Relaxed structures: In3S4

In In3S4, one In atom in 12 (6-fold site) was replaced by Ga, Cd or Sn. All runs used one cell of 28 atoms, in which the atoms and the lattice relaxed.

In3S4 (I41/amd), relaxed in PBEsol:
{"group": "I4_1/amd", "origin": 2, "cell": {"a": 7.793, "c": 10.92}, "sites": [["In", "4a", 0, 0.25, 0.875], ["In", "8d", 0, 0, 0.5], ["S", "16h", 0, 0.0184, 0.2574]]}

Ga substituting for In (6-fold site) in In3S4 (I41/amd), 1 in 12, relaxed in PBEsol:
{"group": "P2/m", "cell": {"a": 7.632, "b": 7.826, "c": 10.888, "beta": 91.66}, "sites": [["Ga", "1b", 0, 0.5, 0], ["In", "1c", 0, 0, 0.5], ["In", "1e", 0.5, 0.5, 0], ["In", "1g", 0.5, 0, 0.5], ["In", "2m", 0.2709, 0, 0.8882], ["In", "2n", 0.2477, 0.5, 0.623], ["In", "4o", 0.2385, 0.2496, 0.2456], ["S", "2m", 0.0045, 0, 0.2547], ["S", "2m", 0.474, 0, 0.259], ["S", "2n", 0.008, 0.5, 0.2348], ["S", "2n", 0.4767, 0.5, 0.242], ["S", "4o", 0.2381, 0.2781, 0.005], ["S", "4o", 0.2489, 0.2338, 0.4892]]}

Ga substituting for In (6-fold site) in In3S4 (I41/amd), 1 in 12, relaxed in HSE06:
{"group": "P2/m", "cell": {"a": 7.667, "b": 7.879, "c": 10.931, "beta": 91.59}, "sites": [["Ga", "1b", 0, 0.5, 0], ["In", "1c", 0, 0, 0.5], ["In", "1e", 0.5, 0.5, 0], ["In", "1g", 0.5, 0, 0.5], ["In", "2m", 0.275, 0, 0.8887], ["In", "2n", 0.2522, 0.5, 0.6216], ["In", "4o", 0.2355, 0.2495, 0.2451], ["S", "2m", 0.0031, 0, 0.254], ["S", "2m", 0.4706, 0, 0.2607], ["S", "2n", 0.0077, 0.5, 0.2403], ["S", "2n", 0.474, 0.5, 0.2412], ["S", "4o", 0.2409, 0.2761, 0.0055], ["S", "4o", 0.2491, 0.2321, 0.4889]]}

Cd substituting for In (6-fold site) in In3S4 (I41/amd), 1 in 12, relaxed in PBEsol:
{"group": "P2/m", "cell": {"a": 7.797, "b": 7.737, "c": 10.922, "beta": 90.44}, "sites": [["Cd", "1e", 0.5, 0.5, 0], ["In", "1b", 0, 0.5, 0], ["In", "1c", 0, 0, 0.5], ["In", "1g", 0.5, 0, 0.5], ["In", "2m", 0.2487, 0, 0.8764], ["In", "2n", 0.2492, 0.5, 0.6273], ["In", "4o", 0.2523, 0.2502, 0.248], ["S", "2m", 0.0184, 0, 0.2593], ["S", "2m", 0.4847, 0, 0.2576], ["S", "2n", 0.0191, 0.5, 0.2419], ["S", "2n", 0.4797, 0.5, 0.2445], ["S", "4o", 0.2469, 0.2667, 0.0084], ["S", "4o", 0.249, 0.2309, 0.4913]]}

Cd substituting for In (6-fold site) in In3S4 (I41/amd), 1 in 12, relaxed in r2SCAN:
{"group": "P2/m", "cell": {"a": 7.845, "b": 7.777, "c": 10.977, "beta": 90.49}, "sites": [["Cd", "1e", 0.5, 0.5, 0], ["In", "1b", 0, 0.5, 0], ["In", "1c", 0, 0, 0.5], ["In", "1g", 0.5, 0, 0.5], ["In", "2m", 0.2488, 0, 0.8756], ["In", "2n", 0.2481, 0.5, 0.6273], ["In", "4o", 0.2525, 0.2503, 0.2479], ["S", "2m", 0.0178, 0, 0.2592], ["S", "2m", 0.4851, 0, 0.2571], ["S", "2n", 0.0192, 0.5, 0.2418], ["S", "2n", 0.4798, 0.5, 0.2461], ["S", "4o", 0.2459, 0.265, 0.008], ["S", "4o", 0.2487, 0.2309, 0.4916]]}

Cd substituting for In (6-fold site) in In3S4 (I41/amd), 1 in 12, relaxed in HSE06:
{"group": "P2/m", "cell": {"a": 7.847, "b": 7.78, "c": 10.966, "beta": 90.49}, "sites": [["Cd", "1e", 0.5, 0.5, 0], ["In", "1b", 0, 0.5, 0], ["In", "1c", 0, 0, 0.5], ["In", "1g", 0.5, 0, 0.5], ["In", "2m", 0.2481, 0, 0.8753], ["In", "2n", 0.2482, 0.5, 0.627], ["In", "4o", 0.2526, 0.2504, 0.2471], ["S", "2m", 0.0182, 0, 0.2589], ["S", "2m", 0.4851, 0, 0.2565], ["S", "2n", 0.0216, 0.5, 0.2402], ["S", "2n", 0.4772, 0.5, 0.2457], ["S", "4o", 0.2451, 0.2644, 0.0074], ["S", "4o", 0.2491, 0.2282, 0.4899]]}

Sn substituting for In (6-fold site) in In3S4 (I41/amd), 1 in 12, relaxed in PBEsol:
{"group": "P2/m", "cell": {"a": 7.848, "b": 7.828, "c": 10.902, "beta": 90.28}, "sites": [["In", "1b", 0, 0.5, 0], ["In", "1c", 0, 0, 0.5], ["In", "1g", 0.5, 0, 0.5], ["In", "2m", 0.2432, 0, 0.8728], ["In", "2n", 0.2434, 0.5, 0.622], ["In", "4o", 0.2535, 0.2498, 0.2499], ["S", "2m", 0.0221, 0, 0.2612], ["S", "2m", 0.4847, 0, 0.2563], ["S", "2n", 0.0227, 0.5, 0.2428], ["S", "2n", 0.4786, 0.5, 0.2597], ["S", "4o", 0.2353, 0.2575, 0.009], ["S", "4o", 0.2482, 0.2268, 0.4925], ["Sn", "1e", 0.5, 0.5, 0]]}

Sn substituting for In (6-fold site) in In3S4 (I41/amd), 1 in 12, relaxed in HSE06 (doubtful: this method may have relaxed the cell to another structure than the given one):
{"group": "P2/m", "cell": {"a": 7.803, "b": 7.946, "c": 11.124, "beta": 91.29}, "sites": [["In", "1a", 0, 0, 0], ["In", "1d", 0.5, 0, 0], ["In", "1h", 0.5, 0.5, 0.5], ["In", "2m", 0.2562, 0, 0.6227], ["In", "2n", 0.2658, 0.5, 0.8861], ["In", "4o", 0.2429, 0.2504, 0.2551], ["S", "2m", 0.0083, 0, 0.2469], ["S", "2m", 0.4837, 0, 0.2414], ["S", "2n", 0.0243, 0.5, 0.2439], ["S", "2n", 0.466, 0.5, 0.2726], ["S", "4o", 0.2488, 0.2167, 0.0213], ["S", "4o", 0.2625, 0.2524, 0.4914], ["Sn", "1f", 0, 0.5, 0.5]]}
